Relaxed structures: FeNiZnSn

Films of FeNiZnSn with (110) faces were cut to different thicknesses. Each has the bulk's composition, and bare surfaces. The in-plane lattice was held at the bulk's, and all atoms relaxed.

The (110) surface of FeNiZnSn (P4mm), 4.3 Å film, spin-polarized, relaxed in PBE (VASP):
8
Lattice="6.3807 0 0 0 4.2677 0 0 0 15.1449" pbc="T T F"
Sn 4.644 0 5.949
Zn 1.721 0 6.667
Ni 3.45 2.134 6.755
Fe 6.137 2.134 6.94
Fe 6.137 0 8.205
Ni 3.45 0 8.39
Zn 1.721 2.134 8.477
Sn 4.644 2.134 9.196

The (110) surface of FeNiZnSn (P4mm), 6.4 Å film, spin-polarized, relaxed in PBE (VASP):
12
Lattice="6.3807 0 0 0 4.2677 0 0 0 17.2897" pbc="T T F"
Sn 4.687 0 6.145
Zn 1.677 0 6.574
Ni 3.073 2.134 6.61
Fe 0.105 2.134 6.804
Fe 0.049 0 8.645
Ni 3.207 0 8.645
Zn 1.731 2.134 8.645
Sn 4.644 2.134 8.645
Fe 0.105 2.134 10.486
Zn 1.677 0 10.716
Ni 3.073 2.134 10.679
Sn 4.687 0 11.145

The (110) surface of FeNiZnSn (P4mm), 8.6 Å film, spin-polarized, relaxed in PBE (VASP):
16
Lattice="6.3807 0 0 0 4.2677 0 0 0 19.4346" pbc="T T F"
Sn 4.594 0 6.056
Zn 1.745 0 6.407
Ni 2.923 2.134 6.748
Fe 0.299 2.134 6.831
Fe 0.035 0 8.24
Ni 3.202 0 8.594
Sn 4.72 2.134 8.59
Zn 1.623 2.134 8.919
Zn 1.623 0 10.515
Sn 4.72 0 10.844
Ni 3.202 2.134 10.84
Fe 0.035 2.134 11.195
Fe 0.299 0 12.604
Ni 2.923 0 12.687
Zn 1.745 2.134 13.028
Sn 4.594 2.134 13.378
